FeCrVO6 (P42nm)

The starting structure is that of SbCrVO6 (P42nm), with V replaced by Fe, and Sb replaced by V.

VASP relaxed the atoms and the lattice in PBE+U, with PBE PAW potentials (O, V_pv, Cr_pv, Fe_pv), a 520 eV cutoff, Gaussian smearing of 0.05 eV, U = 3.25 eV on V d, U = 3.7 eV on Cr d, U = 5.3 eV on Fe d and 5×5×3 k-points along the computed cell's own vectors. r2SCAN was run once at that geometry, with no U, from the same starting spins. Its potential for Cr has the 3p shell in the core. The spins are collinear and spin–orbit coupling is left out, so no moment has an orbital part. An atom's moment is the part within a sphere round it, so the atoms' moments needn't add up to the cell's. In a test, such moments on V to Ni lay typically 0.2 to 0.4 μB from measured ordered moments. In a test, a search of spin orders like the one below ended with antiparallel spins for three in four known antiferromagnets, and with parallel ones for seven in eight ferromagnets.

Computing times, on virtual CPUs of a shared Intel Xeon server
Method | k-points | Work | Runs | Total CPU time
PBE+U (VASP) | 5×5×3 | 1 cell of 18 atoms, relaxed | 6 | 42 min
r2SCAN (VASP) | 5×5×3 | 1 cell of 18 atoms, fixed geometry | 1 | 19 min
A total includes any relaxation, mostly from another method's geometry, and further runs for band edges, spin states, other properties or references, whose cells and meshes can differ.

The PBE+U formation energy is against the pure elements, each relaxed by the same method but with no U on V, Cr or Fe. It includes the fitted corrections of Wang et al. (2021) that the Materials Project uses: −0.687 eV for each O, −1.700 eV for each V, −1.999 eV for each Cr and −2.256 eV for each Fe. In a test on known compounds, such values lay typically 0.05 eV per atom from measured enthalpies, and over 0.18 in one case of ten. It doesn't show whether the crystal is stable against other compounds.

The crystal is tetragonal (P42nm). Its 18-atom cell in extended XYZ format, in Å:
18
Lattice="4.5544 0 0 0 4.5544 0 0 0 8.874" pbc="T T T"
O 1.353 3.201 7.318
O 3.201 1.353 7.318
O 3.631 3.631 2.881
O 0.924 0.924 2.881
O 1.413 3.141 4.474
O 3.141 1.413 4.474
O 3.69 3.69 0.037
O 0.864 0.864 0.037
O 1.344 3.21 1.532
O 3.21 1.344 1.532
O 3.622 3.622 5.968
O 0.933 0.933 5.968
V 0 0 1.454
V 2.277 2.277 5.891
Cr 2.277 2.277 2.949
Cr 0 0 7.386
Fe 0 0 4.444
Fe 2.277 2.277 0.007

Spin moments in μB, in the same order of atoms:
PBE+U: 0.16 0.16 0.16 0.16 0.09 0.09 0.09 0.09 0.13 0.13 0.13 0.13 −0.01 −0.01 −2.12 −2.12 4.27 4.27
r2SCAN: 0.20 0.20 0.20 0.20 0.11 0.11 0.11 0.11 0.17 0.17 0.17 0.17 −0.05 −0.05 −2.05 −2.05 4.03 4.03

Property | Method and value
Net spin moment of the 18-atom cell | PBE+U gives 6.00 μB, r2SCAN gives 6.00 μB
Formation energy | PBE+U gives −1.998 eV/atom
Volume | PBE+U gives 10.23 Å³ per atom

In PBE+U the state given has antiparallel spins that don't cancel, and a gap at the computed k-points. Its spins started with sizes of 4 μB on Cr and 5 μB on Fe. The crystal was first relaxed from a start with parallel spins, and two other patterns of signs were then tried at that geometry. The lower lay 22 meV per atom of Cr or Fe below the first state, so it was relaxed in its turn and is the one given. The first had parallel spins, with a net moment of 14.00 μB for this cell. An order that wasn't tried may lie lower. The relaxation kept the symmetry of the atoms and their starting spins. Any distortions of under 0.02 Å were then averaged out.